Relaxed structures: Cr3C

Films of Cr3C with (001) faces were cut to different thicknesses. Each has the bulk's composition, and bare surfaces. The in-plane lattice was held at the bulk's, and all atoms relaxed.

The (001) surface of Cr3C (Pnma), 4.5 Å film, relaxed in r2SCAN:
16
Lattice="5.1856 0 0 0 6.5814 0 0 0 16.8535" pbc="T T F"
Cr 2.804 1.645 6.912
C 0.427 4.936 6.89
Cr 4.239 3.562 7.072
Cr 4.239 6.31 7.072
Cr 1.608 3.632 7.68
Cr 1.608 6.24 7.68
Cr 0.108 1.645 7.844
C 3.121 4.936 8.158
C 2.064 1.645 8.695
Cr 5.078 4.936 9.009
Cr 3.577 0.341 9.173
Cr 3.577 2.95 9.173
Cr 0.947 0.271 9.782
Cr 0.947 3.019 9.782
Cr 2.382 4.936 9.942
C 4.759 1.645 9.963

The (001) surface of Cr3C (Pnma), 4.5 Å film, relaxed in PBEsol:
16
Lattice="5.14 0 0 0 6.5812 0 0 0 16.8535" pbc="T T F"
Cr 2.787 1.645 6.928
C 0.426 4.936 6.899
Cr 4.197 3.57 7.062
Cr 4.197 6.302 7.062
Cr 1.601 3.633 7.679
Cr 1.601 6.238 7.679
Cr 0.103 1.645 7.852
C 3.111 4.936 8.15
C 2.029 1.645 8.704
Cr 5.037 4.936 9.002
Cr 3.539 0.343 9.174
Cr 3.539 2.948 9.174
Cr 0.943 0.28 9.791
Cr 0.943 3.011 9.791
Cr 2.353 4.936 9.925
C 4.714 1.645 9.955

The (001) surface of Cr3C (Pnma), 4.5 Å film, relaxed in r2SCAN+rVV10:
16
Lattice="5.1766 0 0 0 6.5696 0 0 0 16.8535" pbc="T T F"
Cr 2.797 1.642 6.913
C 0.428 4.927 6.887
Cr 4.231 3.555 7.069
Cr 4.231 6.3 7.069
Cr 1.606 3.624 7.681
Cr 1.606 6.23 7.681
Cr 0.106 1.642 7.846
C 3.118 4.927 8.156
C 2.059 1.642 8.698
Cr 5.071 4.927 9.007
Cr 3.57 0.339 9.173
Cr 3.57 2.945 9.173
Cr 0.945 0.27 9.785
Cr 0.945 3.015 9.785
Cr 2.38 4.927 9.941
C 4.749 1.642 9.967

The (001) surface of Cr3C (Pnma), 6.7 Å film, relaxed in r2SCAN:
24
Lattice="5.1856 0 0 0 6.5814 0 0 0 19.0835" pbc="T T F"
C 0.486 4.936 6.94
Cr 2.807 1.645 6.955
Cr 4.304 3.568 7.046
Cr 4.304 6.304 7.046
Cr 1.668 3.634 7.701
Cr 1.668 6.238 7.701
Cr 0.09 1.645 7.848
C 3.168 4.936 8.132
C 1.988 1.645 8.722
Cr 3.575 0.345 9.128
Cr 3.575 2.945 9.128
Cr 5.044 4.936 9.065
Cr 0.982 0.345 9.955
Cr 0.982 2.945 9.955
Cr 2.451 4.936 10.019
C 4.58 1.645 10.362
C 0.576 4.936 10.952
Cr 2.683 1.645 11.236
Cr 4.261 3.634 11.382
Cr 4.261 6.238 11.382
Cr 1.711 3.568 12.037
Cr 1.711 6.304 12.037
Cr 0.214 1.645 12.129
C 3.079 4.936 12.144

The (001) surface of Cr3C (Pnma), 6.7 Å film, relaxed in PBEsol:
24
Lattice="5.14 0 0 0 6.5812 0 0 0 19.0835" pbc="T T F"
Cr 2.794 1.645 6.956
Cr 4.258 3.578 7.046
C 0.479 4.936 6.962
Cr 4.258 6.293 7.046
Cr 1.654 3.634 7.714
Cr 1.654 6.238 7.714
Cr 0.095 1.645 7.818
C 3.155 4.936 8.146
C 1.961 1.645 8.71
Cr 3.54 0.365 9.133
Cr 3.54 2.926 9.133
Cr 5 4.936 9.07
Cr 0.97 0.365 9.951
Cr 0.97 2.926 9.951
Cr 2.43 4.936 10.013
C 4.532 1.645 10.373
C 0.585 4.936 10.938
Cr 2.665 1.645 11.265
Cr 4.224 3.634 11.37
Cr 4.224 6.238 11.37
Cr 1.688 3.578 12.038
Cr 1.688 6.293 12.038
Cr 0.224 1.645 12.127
C 3.049 4.936 12.122

The (001) surface of Cr3C (Pnma), 6.7 Å film, relaxed in r2SCAN+rVV10:
24
Lattice="5.1766 0 0 0 6.5696 0 0 0 19.0835" pbc="T T F"
C 0.487 4.927 6.938
Cr 2.799 1.642 6.956
Cr 4.296 3.561 7.045
Cr 4.296 6.294 7.045
Cr 1.665 3.627 7.704
Cr 1.665 6.228 7.704
Cr 0.09 1.642 7.852
C 3.165 4.927 8.133
C 1.985 1.642 8.726
Cr 3.568 0.344 9.128
Cr 3.568 2.941 9.128
Cr 5.037 4.927 9.065
Cr 0.98 0.344 9.956
Cr 0.98 2.941 9.956
Cr 2.449 4.927 10.018
C 4.573 1.642 10.358
C 0.576 4.927 10.951
Cr 2.678 1.642 11.232
Cr 4.253 3.627 11.38
Cr 4.253 6.228 11.38
Cr 1.707 3.561 12.038
Cr 1.707 6.294 12.038
Cr 0.211 1.642 12.128
C 3.075 4.927 12.146

The (001) surface of Cr3C (Pnma), 8.9 Å film, relaxed in r2SCAN:
32
Lattice="5.1856 0 0 0 6.5814 0 0 0 21.3135" pbc="T T F"
Cr 2.756 1.645 6.94
C 0.438 4.936 6.939
Cr 4.255 3.568 7.034
Cr 4.255 6.305 7.034
Cr 1.623 3.632 7.694
Cr 1.623 6.241 7.694
Cr 0.043 1.645 7.831
C 3.13 4.936 8.101
C 1.939 1.645 8.71
Cr 3.513 0.35 9.138
Cr 3.513 2.94 9.138
Cr 5.005 4.936 9.08
Cr 0.926 0.371 9.955
Cr 0.926 2.92 9.955
Cr 2.452 4.936 9.979
C 4.552 1.645 10.363
C 0.634 4.936 10.95
Cr 2.733 1.645 11.334
Cr 4.259 3.661 11.358
Cr 4.259 6.211 11.358
Cr 0.181 1.645 12.234
Cr 1.673 3.641 12.176
Cr 1.673 6.231 12.176
C 3.247 4.936 12.603
C 2.056 1.645 13.213
Cr 5.143 4.936 13.482
Cr 3.562 0.341 13.619
Cr 3.562 2.95 13.619
Cr 0.931 0.277 14.28
Cr 0.931 3.014 14.28
C 4.748 1.645 14.374
Cr 2.43 4.936 14.374

The (001) surface of Cr3C (Pnma), 8.9 Å film, relaxed in PBEsol:
32
Lattice="5.14 0 0 0 6.5812 0 0 0 21.3135" pbc="T T F"
Cr 2.751 1.645 6.946
Cr 4.218 3.579 7.029
C 0.441 4.936 6.955
Cr 4.218 6.293 7.029
Cr 1.618 3.631 7.709
Cr 1.618 6.24 7.709
Cr 0.051 1.645 7.804
C 3.124 4.936 8.113
C 1.912 1.645 8.707
Cr 3.488 0.376 9.142
Cr 3.488 2.914 9.142
Cr 4.964 4.936 9.071
Cr 0.919 0.388 9.962
Cr 0.919 2.902 9.962
Cr 2.428 4.936 9.966
C 4.503 1.645 10.392
C 0.637 4.936 10.921
Cr 2.712 1.645 11.347
Cr 4.221 3.679 11.351
Cr 4.221 6.193 11.351
Cr 0.176 1.645 12.243
Cr 1.652 3.667 12.171
Cr 1.652 6.205 12.171
C 3.228 4.936 12.607
C 2.016 1.645 13.2
Cr 5.089 4.936 13.51
Cr 3.522 0.341 13.604
Cr 3.522 2.95 13.604
Cr 0.922 0.288 14.284
Cr 0.922 3.003 14.284
C 4.699 1.645 14.358
Cr 2.389 4.936 14.368

The (001) surface of Cr3C (Pnma), 8.9 Å film, relaxed in r2SCAN+rVV10:
32
Lattice="5.1766 0 0 0 6.5696 0 0 0 21.3135" pbc="T T F"
Cr 2.75 1.642 6.943
C 0.438 4.927 6.94
Cr 4.248 3.56 7.034
Cr 4.248 6.294 7.034
Cr 1.621 3.624 7.698
Cr 1.621 6.23 7.698
Cr 0.042 1.642 7.84
C 3.127 4.927 8.104
C 1.936 1.642 8.716
Cr 3.507 0.349 9.14
Cr 3.507 2.936 9.14
Cr 4.998 4.927 9.081
Cr 0.925 0.369 9.958
Cr 0.925 2.916 9.958
Cr 2.449 4.927 9.982
C 4.544 1.642 10.363
C 0.633 4.927 10.951
Cr 2.728 1.642 11.332
Cr 4.251 3.654 11.356
Cr 4.251 6.2 11.356
Cr 0.179 1.642 12.232
Cr 1.67 3.634 12.173
Cr 1.67 6.221 12.173
C 3.24 4.927 12.597
C 2.05 1.642 13.209
Cr 5.135 4.927 13.474
Cr 3.556 0.339 13.615
Cr 3.556 2.946 13.615
Cr 0.929 0.275 14.28
Cr 0.929 3.01 14.28
C 4.738 1.642 14.374
Cr 2.427 4.927 14.37

The (001) surface of Cr3C (Pnma), 11.2 Å film, relaxed in r2SCAN:
40
Lattice="5.1856 0 0 0 6.5814 0 0 0 23.5435" pbc="T T F"
Cr 2.779 1.645 6.936
C 0.462 4.936 6.929
Cr 4.281 3.566 7.029
Cr 4.281 6.306 7.029
Cr 1.645 3.633 7.685
Cr 1.645 6.239 7.685
Cr 0.065 1.645 7.845
C 3.156 4.936 8.093
C 1.964 1.645 8.702
Cr 3.535 0.345 9.128
Cr 3.535 2.945 9.128
Cr 5.03 4.936 9.071
Cr 0.963 0.366 9.954
Cr 0.963 2.925 9.954
Cr 2.481 4.936 9.97
C 4.569 1.645 10.322
C 0.671 4.936 10.94
Cr 2.767 1.645 11.361
Cr 4.312 3.667 11.37
Cr 4.312 6.205 11.37
Cr 0.175 1.645 12.182
Cr 1.719 3.667 12.174
Cr 1.719 6.205 12.174
C 3.264 4.936 12.603
C 1.976 1.645 13.222
Cr 3.556 0.366 13.59
Cr 3.556 2.925 13.59
Cr 5.074 4.936 13.573
Cr 0.942 0.345 14.415
Cr 0.942 2.945 14.415
Cr 2.437 4.936 14.472
C 4.557 1.645 14.841
C 0.564 4.936 15.45
Cr 2.657 1.645 15.699
Cr 4.238 3.633 15.859
Cr 4.238 6.239 15.859
Cr 1.688 3.566 16.515
Cr 1.688 6.306 16.515
Cr 0.187 1.645 16.608
C 3.055 4.936 16.615

The (001) surface of Cr3C (Pnma), 11.2 Å film, relaxed in PBEsol:
40
Lattice="5.14 0 0 0 6.5812 0 0 0 23.5435" pbc="T T F"
Cr 2.77 1.645 6.951
Cr 4.242 3.578 7.027
C 0.463 4.936 6.951
Cr 4.242 6.293 7.027
Cr 1.638 3.633 7.705
Cr 1.638 6.239 7.705
Cr 0.068 1.645 7.82
C 3.148 4.936 8.109
C 1.932 1.645 8.71
Cr 3.505 0.37 9.138
Cr 3.505 2.92 9.138
Cr 4.987 4.936 9.068
Cr 0.949 0.38 9.966
Cr 0.949 2.91 9.966
Cr 2.453 4.936 9.963
C 4.523 1.645 10.352
C 0.67 4.936 10.922
Cr 2.744 1.645 11.354
Cr 4.26 3.687 11.362
Cr 4.26 6.185 11.362
Cr 0.174 1.645 12.189
Cr 1.69 3.687 12.181
Cr 1.69 6.185 12.181
C 3.24 4.936 12.622
C 1.953 1.645 13.191
Cr 3.519 0.38 13.578
Cr 3.519 2.91 13.578
Cr 5.023 4.936 13.58
Cr 0.935 0.37 14.406
Cr 0.935 2.92 14.406
Cr 2.417 4.936 14.475
C 4.502 1.645 14.833
C 0.578 4.936 15.435
Cr 2.638 1.645 15.724
Cr 4.208 3.633 15.839
Cr 4.208 6.239 15.839
Cr 1.672 3.578 16.516
Cr 1.672 6.293 16.516
Cr 0.2 1.645 16.592
C 3.033 4.936 16.593

The (001) surface of Cr3C (Pnma), 11.2 Å film, relaxed in r2SCAN+rVV10:
40
Lattice="5.1766 0 0 0 6.5696 0 0 0 23.5435" pbc="T T F"
Cr 2.773 1.642 6.942
C 0.463 4.927 6.932
Cr 4.274 3.559 7.032
Cr 4.274 6.296 7.032
Cr 1.643 3.625 7.692
Cr 1.643 6.229 7.692
Cr 0.064 1.642 7.856
C 3.153 4.927 8.1
C 1.962 1.642 8.712
Cr 3.529 0.344 9.134
Cr 3.529 2.941 9.134
Cr 5.023 4.927 9.075
Cr 0.962 0.364 9.959
Cr 0.962 2.921 9.959
Cr 2.477 4.927 9.975
C 4.562 1.642 10.325
C 0.669 4.927 10.943
Cr 2.761 1.642 11.359
Cr 4.302 3.66 11.369
Cr 4.302 6.195 11.369
Cr 0.173 1.642 12.185
Cr 1.714 3.66 12.174
Cr 1.714 6.195 12.174
C 3.257 4.927 12.601
C 1.973 1.642 13.219
Cr 3.55 0.364 13.585
Cr 3.55 2.921 13.585
Cr 5.065 4.927 13.568
Cr 0.94 0.344 14.41
Cr 0.94 2.941 14.41
Cr 2.435 4.927 14.469
C 4.55 1.642 14.832
C 0.565 4.927 15.444
Cr 2.652 1.642 15.687
Cr 4.231 3.625 15.851
Cr 4.231 6.229 15.851
Cr 1.685 3.559 16.512
Cr 1.685 6.296 16.512
Cr 0.185 1.642 16.601
C 3.051 4.927 16.611
